Crystal record: PbRuO3S (Amm2)

The starting structure is that of RuO2 (P4_2/mnm), with 1/4 of the O replaced by S and 1/2 of the Ru replaced by Pb in one ordered arrangement.

PBEsol: plane-wave DFT (VASP), gave the structure
SevenNet-l3i5: machine-learned potential, relaxed for itself

Computing times, on virtual CPUs of a shared server
Method | k-points | One run
PBEsol (VASP) | 11×8×8 | 3.9 min on 4 CPUs
SevenNet-l3i5 | n/a | under 1 s on 1 CPU
One run is the wall time to compute the 6-atom cell from scratch, at fixed geometry with those k-points, plus any analysis of its bands, orbitals and charges, which differs between methods.

A machine-learned potential finds that this structure, once disturbed, distorts and gains at least 60 meV per atom. The density of states is a broadened average over interpolated bands, and can be 20% or more from the value at the Fermi level itself. PBEsol often misses the gap of magnetic compounds like this one. The formation energy's elemental references include the S8 molecule. The spins were started parallel, and another order may lie lower.

The crystal is orthorhombic (Amm2). Its primitive cell in JSON:
{"lattice_angstrom": [[3.4279, 0.0, 0.0], [0.0, 3.2766, 3.8796], [0.0, -3.2766, 3.8796]], "species": ["O", "O", "O", "S", "Ru", "Pb"], "fractional": [[0.5, 0.8334, 0.8334], [0.0, 0.684, 0.2616], [0.0, 0.2616, 0.684], [0.5, 0.182, 0.182], [0.0, 0.991, 0.991], [0.5, 0.548, 0.548]]}

Formation energy (eV/atom): PBEsol gives −0.701, SevenNet-l3i5 gives −0.633
Spin moment per atom (μB): PBEsol gives 0.19
Volume per atom (Å³): PBEsol gives 14.52, SevenNet-l3i5 gives 15.43
Density of states at E_F (states/eV per atom): PBEsol gives 0.71

It has no band gap in PBEsol, and the states at the Fermi level are mainly Ru d and O p.

At 0 K, SevenNet-l3i5 finds it unstable, with imaginary vibration at the zone centre (down to 31i cm⁻¹).